Relaxed structures: InAl2P2Sb

In InAl2P2Sb, a fraction x of the P atoms was replaced by As. Every composition used one cell of 12 atoms with 4 of these sites, and the atoms and the lattice relaxed.

InAl2P2Sb (Imm2), relaxed in N12 (VASP):
{"group": "Imm2", "cell": {"a": 4.06, "b": 4.097, "c": 17.309}, "sites": [["Al", "2a", 0, 0, 0.3505], ["Al", "2a", 0, 0, 0.996], ["In", "2a", 0, 0, 0.6532], ["P", "2b", 0, 0.5, 0.5673], ["P", "2b", 0, 0.5, 0.924], ["Sb", "2b", 0, 0.5, 0.259]]}

InAl2P2Sb (Imm2), relaxed in revPBE0 (our DFT code):
{"group": "Imm2", "cell": {"a": 4.113, "b": 4.155, "c": 17.574}, "sites": [["Al", "2a", 0, 0, 0.3494], ["Al", "2a", 0, 0, 0.9963], ["In", "2a", 0, 0, 0.654], ["P", "2b", 0, 0.5, 0.5684], ["P", "2b", 0, 0.5, 0.9236], ["Sb", "2b", 0, 0.5, 0.2584]]}

In2Al4AsP3Sb2 (C2), relaxed in PBEsol (our DFT code):
{"group": "C2", "cell": {"a": 5.856, "b": 17.518, "c": 5.856, "beta": 90.42}, "sites": [["Al", "4c", 0.2451, 0.7445, 0.7445], ["Al", "4c", 0.2498, 0.0995, 0.7529], ["As", "2a", 0, 0.3186, 0], ["In", "4c", 0.2455, 0.9057, 0.2562], ["P", "2a", 0, 0.6733, 0], ["P", "2b", 0, 0.1723, 0.5], ["P", "2b", 0, 0.8182, 0.5], ["Sb", "2a", 0, 0.0084, 0], ["Sb", "2b", 0, 0.5097, 0.5]]}

InAl2AsPSb (C2), relaxed in PBEsol (our DFT code):
{"group": "C2", "cell": {"a": 5.893, "b": 17.624, "c": 5.891, "beta": 90.44}, "sites": [["Al", "4c", 0.2408, 0.2464, 0.2497], ["Al", "4c", 0.2447, 0.0975, 0.7402], ["As", "2a", 0, 0.6718, 0], ["As", "2b", 0, 0.8203, 0.5], ["In", "4c", 0.2456, 0.4058, 0.7597], ["P", "2a", 0, 0.3186, 0], ["P", "2b", 0, 0.1735, 0.5], ["Sb", "2a", 0, 0.0095, 0], ["Sb", "2b", 0, 0.5068, 0.5]]}

InAl2AsPSb (C2), relaxed in r2SCAN (our DFT code):
{"group": "C2", "cell": {"a": 5.903, "b": 17.721, "c": 5.901, "beta": 90.47}, "sites": [["Al", "4c", 0.2411, 0.2464, 0.2498], ["Al", "4c", 0.2447, 0.0974, 0.741], ["As", "2a", 0, 0.6719, 0], ["As", "2b", 0, 0.8201, 0.5], ["In", "4c", 0.2455, 0.406, 0.759], ["P", "2a", 0, 0.3185, 0], ["P", "2b", 0, 0.1733, 0.5], ["Sb", "2a", 0, 0.0095, 0], ["Sb", "2b", 0, 0.5072, 0.5]]}

InAl2AsPSb (C2), relaxed in N12 (VASP):
{"group": "C2", "cell": {"a": 5.848, "b": 17.539, "c": 5.847, "beta": 90.46}, "sites": [["Al", "4c", 0.2397, 0.2461, 0.2495], ["Al", "4c", 0.2441, 0.0981, 0.7395], ["As", "2a", 0, 0.6719, 0], ["As", "2b", 0, 0.8194, 0.5], ["In", "4c", 0.2454, 0.4056, 0.7601], ["P", "2a", 0, 0.3179, 0], ["P", "2b", 0, 0.1736, 0.5], ["Sb", "2a", 0, 0.0103, 0], ["Sb", "2b", 0, 0.5075, 0.5]]}

InAl2AsPSb (C2), relaxed in revPBE0 (our DFT code):
{"group": "C2", "cell": {"a": 5.92, "b": 17.785, "c": 5.918, "beta": 90.47}, "sites": [["Al", "4c", 0.2408, 0.7463, 0.7497], ["Al", "4c", 0.2445, 0.5972, 0.2408], ["As", "2a", 0, 0.3204, 0], ["As", "2b", 0, 0.1717, 0.5], ["In", "4c", 0.2454, 0.9061, 0.2591], ["P", "2a", 0, 0.6732, 0], ["P", "2b", 0, 0.8188, 0.5], ["Sb", "2a", 0, 0.0072, 0], ["Sb", "2b", 0, 0.5094, 0.5]]}

In2Al4As3PSb2 (C2), relaxed in PBEsol (our DFT code):
{"group": "C2", "cell": {"a": 5.926, "b": 17.742, "c": 5.926, "beta": 90.33}, "sites": [["Al", "4c", 0.2445, 0.0974, 0.7432], ["Al", "4c", 0.2458, 0.2446, 0.2556], ["As", "2a", 0, 0.3188, 0], ["As", "2a", 0, 0.6713, 0], ["As", "2b", 0, 0.8203, 0.5], ["In", "4c", 0.2499, 0.4079, 0.7538], ["P", "2b", 0, 0.1719, 0.5], ["Sb", "2a", 0, 0.0097, 0], ["Sb", "2b", 0, 0.5083, 0.5]]}

In2Al4As3PSb2 (C2), relaxed in r2SCAN (our DFT code):
{"group": "C2", "cell": {"a": 5.936, "b": 17.831, "c": 5.936, "beta": 90.35}, "sites": [["Al", "4c", 0.2447, 0.5973, 0.2436], ["Al", "4c", 0.2458, 0.7446, 0.7553], ["As", "2a", 0, 0.32, 0], ["As", "2b", 0, 0.1713, 0.5], ["As", "2b", 0, 0.8188, 0.5], ["In", "4c", 0.2499, 0.9079, 0.2534], ["P", "2a", 0, 0.6718, 0], ["Sb", "2a", 0, 0.0086, 0], ["Sb", "2b", 0, 0.5097, 0.5]]}

InAl2As2Sb (Imm2), relaxed in HSE06 (our DFT code):
{"group": "Imm2", "cell": {"a": 4.209, "b": 4.236, "c": 17.935}, "sites": [["Al", "2a", 0, 0, 0.3452], ["Al", "2a", 0, 0, 0.9964], ["As", "2b", 0, 0.5, 0.5707], ["As", "2b", 0, 0.5, 0.9214], ["In", "2a", 0, 0, 0.6582], ["Sb", "2b", 0, 0.5, 0.2581]]}

InAl2As2Sb (Imm2), relaxed in N12 (VASP):
{"group": "Imm2", "cell": {"a": 4.178, "b": 4.204, "c": 17.793}, "sites": [["Al", "2a", 0, 0, 0.3457], ["Al", "2a", 0, 0, 0.9961], ["As", "2b", 0, 0.5, 0.57], ["As", "2b", 0, 0.5, 0.9215], ["In", "2a", 0, 0, 0.6579], ["Sb", "2b", 0, 0.5, 0.2587]]}
